Relaxed structures: La4PdPS2

In La4PdPS2, a fraction x of the S atoms was replaced by Se. Every composition used one cell of 8 atoms with 2 of these sites, and the atoms and the lattice relaxed.

La4PdPS2 (P2/m), relaxed in MS1 (VASP):
{"group": "P2/m", "cell": {"a": 7.333, "b": 4.201, "c": 7.344, "beta": 108.68}, "sites": [["La", "2m", 0.2462, 0, 0.7458], ["La", "2n", 0.2508, 0.5, 0.2542], ["P", "1f", 0, 0.5, 0.5], ["Pd", "1a", 0, 0, 0], ["S", "1e", 0.5, 0.5, 0], ["S", "1g", 0.5, 0, 0.5]]}

La4PdPS2 (P2/m), relaxed in HISS (our DFT code):
{"group": "P2/m", "cell": {"a": 7.294, "b": 4.208, "c": 7.334, "beta": 108.34}, "sites": [["La", "2m", 0.2464, 0, 0.7448], ["La", "2n", 0.2577, 0.5, 0.2606], ["P", "1f", 0, 0.5, 0.5], ["Pd", "1a", 0, 0, 0], ["S", "1e", 0.5, 0.5, 0], ["S", "1g", 0.5, 0, 0.5]]}

La4PdPS2 (P2/m), relaxed in BLYP (SIESTA):
{"group": "P2/m", "cell": {"a": 7.495, "b": 4.292, "c": 7.516, "beta": 108.95}, "sites": [["La", "2m", 0.2468, 0, 0.7435], ["La", "2n", 0.2497, 0.5, 0.2546], ["P", "1f", 0, 0.5, 0.5], ["Pd", "1a", 0, 0, 0], ["S", "1e", 0.5, 0.5, 0], ["S", "1g", 0.5, 0, 0.5]]}

La4PdPSeS (P2/m), relaxed in PBEsol (our DFT code):
{"group": "P2/m", "cell": {"a": 7.288, "b": 4.17, "c": 7.343, "beta": 108.77}, "sites": [["La", "2m", 0.2438, 0, 0.7379], ["La", "2n", 0.2508, 0.5, 0.2604], ["P", "1f", 0, 0.5, 0.5], ["Pd", "1a", 0, 0, 0], ["S", "1g", 0.5, 0, 0.5], ["Se", "1e", 0.5, 0.5, 0]]}

La4PdPSeS (P2/m), relaxed in MS1 (VASP):
{"group": "P2/m", "cell": {"a": 7.41, "b": 4.231, "c": 7.411, "beta": 108.53}, "sites": [["La", "2m", 0.2389, 0, 0.7392], ["La", "2n", 0.2476, 0.5, 0.258], ["P", "1f", 0, 0.5, 0.5], ["Pd", "1a", 0, 0, 0], ["S", "1g", 0.5, 0, 0.5], ["Se", "1e", 0.5, 0.5, 0]]}

La4PdPSeS (P2/m), relaxed in HISS (our DFT code):
{"group": "P2/m", "cell": {"a": 7.368, "b": 4.236, "c": 7.413, "beta": 108.26}, "sites": [["La", "2m", 0.2393, 0, 0.7378], ["La", "2n", 0.2543, 0.5, 0.2647], ["P", "1f", 0, 0.5, 0.5], ["Pd", "1a", 0, 0, 0], ["S", "1g", 0.5, 0, 0.5], ["Se", "1e", 0.5, 0.5, 0]]}

La4PdPSeS (P2/m), relaxed in HSE06 (our DFT code):
{"group": "P2/m", "cell": {"a": 7.36, "b": 4.229, "c": 7.407, "beta": 108.32}, "sites": [["La", "2m", 0.2398, 0, 0.7379], ["La", "2n", 0.2539, 0.5, 0.2642], ["P", "1f", 0, 0.5, 0.5], ["Pd", "1a", 0, 0, 0], ["S", "1g", 0.5, 0, 0.5], ["Se", "1e", 0.5, 0.5, 0]]}

La4PdPSeS (P2/m), relaxed in BLYP (SIESTA):
{"group": "P2/m", "cell": {"a": 7.565, "b": 4.321, "c": 7.604, "beta": 108.77}, "sites": [["La", "2m", 0.2394, 0, 0.7361], ["La", "2n", 0.2456, 0.5, 0.2579], ["P", "1f", 0, 0.5, 0.5], ["Pd", "1a", 0, 0, 0], ["S", "1g", 0.5, 0, 0.5], ["Se", "1e", 0.5, 0.5, 0]]}

La4PdPSe2 (P2/m), relaxed in PBEsol (our DFT code):
{"group": "P2/m", "cell": {"a": 7.383, "b": 4.205, "c": 7.385, "beta": 108.8}, "sites": [["La", "2m", 0.2394, 0, 0.7413], ["La", "2n", 0.2421, 0.5, 0.2522], ["P", "1f", 0, 0.5, 0.5], ["Pd", "1a", 0, 0, 0], ["Se", "1e", 0.5, 0.5, 0], ["Se", "1g", 0.5, 0, 0.5]]}

La4PdPSe2 (P2/m), relaxed in MS1 (VASP):
{"group": "P2/m", "cell": {"a": 7.463, "b": 4.263, "c": 7.506, "beta": 108.6}, "sites": [["La", "2m", 0.2581, 0, 0.7649], ["La", "2n", 0.2497, 0.5, 0.2389], ["P", "1e", 0.5, 0.5, 0], ["Pd", "1a", 0, 0, 0], ["Se", "1f", 0, 0.5, 0.5], ["Se", "1g", 0.5, 0, 0.5]]}

La4PdPSe2 (P2/m), relaxed in HISS (our DFT code):
{"group": "P2/m", "cell": {"a": 7.436, "b": 4.285, "c": 7.453, "beta": 108.08}, "sites": [["La", "2m", 0.2576, 0, 0.7666], ["La", "2n", 0.2581, 0.5, 0.2472], ["P", "1e", 0.5, 0.5, 0], ["Pd", "1a", 0, 0, 0], ["Se", "1f", 0, 0.5, 0.5], ["Se", "1g", 0.5, 0, 0.5]]}

La4PdPSe2 (P2/m), relaxed in HSE06 (our DFT code):
{"group": "P2/m", "cell": {"a": 7.431, "b": 4.276, "c": 7.446, "beta": 108.17}, "sites": [["La", "2m", 0.2575, 0, 0.766], ["La", "2n", 0.2573, 0.5, 0.2464], ["P", "1e", 0.5, 0.5, 0], ["Pd", "1a", 0, 0, 0], ["Se", "1f", 0, 0.5, 0.5], ["Se", "1g", 0.5, 0, 0.5]]}
